Relaxed structures: Ti4PtAl7

One point defect at a time was put into Ti4PtAl7: Al vacancy (site 2 of 5); Al vacancy (site 3 of 5); Ti vacancy (next to 10 Al and 2 Ti). The perfect cell has 24 atoms. Its lattice was held, and the atoms relaxed.

A neutral Al vacancy (site 2 of 5) in Ti4PtAl7 (Pmmm), 24-atom cell, relaxed in PBE (VASP):
{"group": "Fmmm", "cell": {"a": 7.821, "b": 7.92, "c": 24.477}, "sites": [["Al", "4b", 0, 0, 0.5], ["Al", "8d", 0.25, 0, 0.25], ["Al", "8e", 0.25, 0.25, 0], ["Al", "8i", 0, 0, 0.167], ["Al", "8i", 0, 0, 0.3326], ["Al", "16n", 0.2428, 0, 0.0856], ["Pt", "8c", 0, 0.25, 0.25], ["Ti", "16j", 0.25, 0.25, 0.1674], ["Ti", "16m", 0, 0.2445, 0.4204]]}

A neutral Al vacancy (site 3 of 5) in Ti4PtAl7 (Pmmm), 24-atom cell, relaxed in PBE (VASP):
23
Lattice="-3.9105 3.96 0 -3.9105 -3.96 0 3.9105 0 12.2384" pbc="T T T"
Al -3.917 -1.98 0.01
Al -5.866 0.049 0.047
Al -1.955 -0.049 0.047
Al -3.904 1.98 0.01
Ti -3.91 0 1.94
Ti 0 0 1.94
Al -1.955 1.98 2.124
Al -3.937 -1.98 4.106
Ti -1.955 -0.063 4.06
Ti -5.866 0.063 4.06
Al -3.883 1.98 4.106
Al -1.955 -1.98 6.104
Pt -3.91 0 6.121
Pt 0 0 6.121
Al -1.955 1.98 6.093
Al 0.004 -1.98 8.111
Ti -1.955 -0.007 8.134
Ti 1.955 0.007 8.134
Al -0.004 1.98 8.111
Al -1.955 -1.98 10.141
Al -1.955 1.98 10.098
Ti -3.91 0 10.314
Ti 0 0 10.314

A neutral Ti vacancy (next to 10 Al and 2 Ti) in Ti4PtAl7 (Pmmm), 24-atom cell, relaxed in PBE (VASP):
23
Lattice="-3.9105 3.96 0 -3.9105 -3.96 0 3.9105 0 12.2384" pbc="T T T"
Ti -3.91 0 1.877
Ti 0 0 1.963
Al -1.955 -1.98 2.122
Al -1.955 1.98 2.122
Al -3.91 -1.967 4.117
Ti -5.899 0 4.107
Ti -1.922 0 4.107
Al -3.91 1.967 4.117
Al -1.955 -1.98 6.131
Pt -3.91 0 6.077
Al -1.955 1.98 6.131
Pt 0 0 6.257
Al 0 -2.031 8.102
Al 0 2.031 8.102
Ti -1.977 0 8.161
Ti 1.977 0 8.161
Al -1.955 -1.98 10.147
Al -1.955 1.98 10.147
Ti -3.91 0 10.326
Al 0 -1.967 12.206
Al -1.922 0 12.168
Al 1.922 0 12.168
Al 0 1.967 12.206
